Orthorhombic PbMg2ZnSeTe3 from first principles

PbMg2ZnSeTe3 was built from HgZn3SeTe3 (Amm2; itself made from ZnTe by substitution) by replacing 66.7% of the Zn by Mg in an ordered pattern, then replacing Hg by Pb.

Structure relaxed by r2SCAN in our DFT code. Relaxed separately: the hybrid HSE06 (our DFT code), PBEsol (our DFT code) and the machine-learned potential PET-MAD-S 1.6.

Computing times, on virtual CPUs of a shared AMD EPYC server
Method | k-points | One run
r2SCAN (our DFT code) | 8×5×5 | 2.1 min on 1 CPU
PBEsol (our DFT code) | 8×5×5 | 72 s on 1 CPU
LAK (VASP) | 8×5×5 | not given
HSE06 (our DFT code) | 8×5×5 | 68 s on 8 CPUs
PET-MAD-S 1.6 | n/a | under 1 s on 1 CPU
One run is the wall time to compute the 8-atom cell from scratch, at fixed geometry with those k-points, plus any analysis of its bands, orbitals and charges, which differs between methods.

The cell's proportions changed by 83% as it relaxed. Spin-orbit coupling is left out of the properties listed below, though the crystal holds Pb and Te.

Property | r2SCAN | HSE06 | PBEsol | PET-MAD-S 1.6
Band gap (eV) | 0.47 | 0.49 | 0.02 | n/a
Formation energy (eV/atom) | −0.724 | −0.713 | −0.586 | −0.745
Volume per atom (Å³) | 27.13 | 26.92 | 26.08 | 26.97
Bulk modulus (GPa) | n/a | 42 | 44 | 42
Harmonic-mean electron mass (m_e) | 0.249 | 0.230 | n/a | n/a
Harmonic-mean hole mass (m_e) | 0.39 | 0.36 | n/a | n/a
Shear modulus (GPa) | n/a | 21 | 19 | 22
Debye temperature from elasticity (K) | n/a | 206 | 198 | 209
Highest TO phonon at Γ (cm⁻¹) | 221 | 221 | 225 | 223

In r2SCAN the valence edge is mainly Te p; the conduction edge is mainly Mg s.

At 0 K, r2SCAN finds no imaginary vibration at the zone centre.

Orthorhombic, Amm2 (No. 38), with a = 4.285 Å, b = 11.443 Å, c = 8.854 Å
Mg 4d (0, 0.2448, 0.424)
Zn 2b (1/2, 0, 0.260)
Se 2a (0, 0, 0.415)
Te 4e (1/2, 0.2256, 0.172), 2a (0, 0, 0.934)
Pb 2b (1/2, 0, 0.697)

Mg has 1 Se at 2.80 and 5 Te at 2.92 to 3.10 Å; Zn has 2 Se at 2.54 and 2 Te at 2.70 Å.